Relaxed structures: ZrTe2

Sheets with different numbers of (0001) layers were taken from layered ZrTe2, stacked as in the bulk. Each sheet stands free in vacuum, and its atoms and in-plane lattice relaxed.

A sheet of ZrTe2 (P-3m1), 2 layers, relaxed in PBE+D3(BJ) (VASP):
6
Lattice="3.881 0 0 -1.9405 3.361 0 0 0 23.1582" pbc="T T F"
Te 0 2.241 6.447
Zr 0 0 8.286
Te 1.94 1.12 10.109
Te 0 2.241 13.05
Zr 0 0 14.872
Te 1.94 1.12 16.711

A sheet of ZrTe2 (P-3m1), 4 layers, relaxed in PBE+D3(BJ) (VASP):
12
Lattice="3.8765 0 0 -1.9383 3.3572 0 0 0 36.1832" pbc="T T F"
Te 0 2.238 6.394
Zr 0 0 8.237
Te 1.938 1.119 10.061
Te 0 2.238 12.985
Zr 0 0 14.811
Te 1.938 1.119 16.637
Te 0 2.238 19.546
Zr 0 0 21.372
Te 1.938 1.119 23.198
Te 0 2.238 26.122
Zr 0 0 27.947
Te 1.938 1.119 29.789
